Mn2HgTe3 (Imm2)

This crystal was built from Cd2HgTe3 (Imm2; itself made from CdTe by substitution) by replacing Cd by Mn.

Structure relaxed by PBE in the program VASP. Also run on that structure: r2SCAN+rVV10 (VASP). Relaxed separately: the machine-learned potential PET-OMat-S.

Computing times, on virtual CPUs of a shared server
Method | k-points | One run
PBE (VASP) | 8×8×8 | 3.8 min on 6 CPUs
r2SCAN+rVV10 (VASP) | 8×8×8 | 13 min on 12 CPUs
PET-OMat-S | n/a | under 1 s on 1 CPU
One run is the wall time to compute the 6-atom cell from scratch, at fixed geometry with those k-points, plus any analysis of its bands, orbitals and charges, which differs between methods.

Spin-orbit coupling is left out of the properties listed below, though the crystal holds Hg and Te. The formation energy's elemental references include antiferromagnetic fcc Mn. Bulk Mn2HgTe3 was computed with parallel spins. At its relaxed geometry under PBE, the lower of two antiparallel starts ends about 130 meV per magnetic atom lower, so the moment, gap and stability given are not the ground state's.

Band gap (eV): PBE gives 0.00, r2SCAN+rVV10 gives 0.46
Formation energy (eV/atom): PBE gives −0.109, PET-OMat-S gives −0.122
Spin moment per atom (μB): PBE gives 1.66, r2SCAN+rVV10 gives 1.67
Volume per atom (Å³): PBE gives 33.46, PET-OMat-S gives 33.40
Bulk modulus (GPa): PET-OMat-S gives 35

It has no band gap in PBE, and the states at the Fermi level are mainly Mn d and Te p.

At 0 K, PET-OMat-S finds no imaginary vibration in a supercell of 48 atoms.

The crystal is orthorhombic (Imm2). Its primitive cell in JSON:
{"lattice_angstrom": [[-4.5833, 0.0, 0.0], [0.0, 0.0, -6.4251], [2.2916, -6.8177, -3.2126]], "species": ["Mn", "Mn", "Te", "Te", "Te", "Hg"], "fractional": [[0.6684, 0.3299, 0.3367], [0.3316, 0.6666, 0.6633], [0.1728, 0.0883, 0.3457], [0.8272, 0.434, 0.6543], [0.5, 0.7297, 0.0], [0.0, 0.0015, 0.0]]}